Crystal record: Pb2HgS2I2 (C2/m)

The starting structure is a calculated one, made by putting other elements into a structure from the Materials Project or the Crystallography Open Database and relaxing it with the learned potential PET-OMat.

The geometry is from HSE06 (our DFT code, 420 eV cutoff) under symmetry constraints. Single-point runs followed with r2SCAN+SOC (our DFT code). Values from r2SCAN (our DFT code) follow a separate relaxation.

Computing times, on virtual CPUs of a shared AMD EPYC server
Method | k-points | One run
HSE06 (our DFT code) | 7×7×7 | 42 s on 12 CPUs
HSE06 (VASP) | 4×4×4 | not given
r2SCAN (our DFT code) | 7×7×7 | 2 min on 1 CPU
r2SCAN+SOC (our DFT code) | 7×7×7 | 83 s on 4 CPUs
TM (VASP) | 7×7×7 | not given
HISS (our DFT code) | 4×4×4 | 62 s on 2 CPUs
One run is the wall time to compute the 7-atom cell from scratch, at fixed geometry with those k-points, plus any analysis of its bands, orbitals and charges, which differs between methods. Semilocal runs correct the energies, forces and stresses of HSE06 (VASP) and HISS (our DFT code) for a coarse k-mesh, and a single run's time leaves them out.

The formation energy's elemental references include the I2 molecule and the S8 molecule.

data_Pb2HgS2I2
_symmetry_space_group_name_H-M 'C2/m'
_symmetry_Int_Tables_number 12
_cell_length_a 14.12
_cell_length_b 4.468
_cell_length_c 9.514
_cell_angle_alpha 90
_cell_angle_beta 127.21
_cell_angle_gamma 90
loop_
_atom_site_label
_atom_site_fract_x
_atom_site_fract_y
_atom_site_fract_z
S1 0.1904 0 0.0714
I1 0.5622 0 0.3517
Hg1 0 0 0
Pb1 0.1476 0 0.7473

Pb has 2 I at 3.36 and 3 S at 2.76 to 2.90 Å.

Property | HSE06 | r2SCAN | r2SCAN+SOC
Band gap (eV) | 2.94 | 2.45 | 2.12
Formation energy (eV/atom) | −0.591 | −0.676 | n/a
Volume per atom (Å³) | 34.14 | 33.39 | n/a
Harmonic-mean electron mass (m_e) | n/a | 0.386 | 0.531
Harmonic-mean hole mass (m_e) | n/a | 3.44 | n/a

In HSE06 the gap is indirect; the valence edge is mainly S p and I p. TM in the program VASP disagrees on the harmonic-mean hole mass, giving 6.93 m_e. Local-orbital PBEsol in the program GPAW disagrees on the harmonic-mean hole mass, giving 2.38 m_e.

At 0 K, PBEsol in our DFT code finds no imaginary vibration at the zone centre.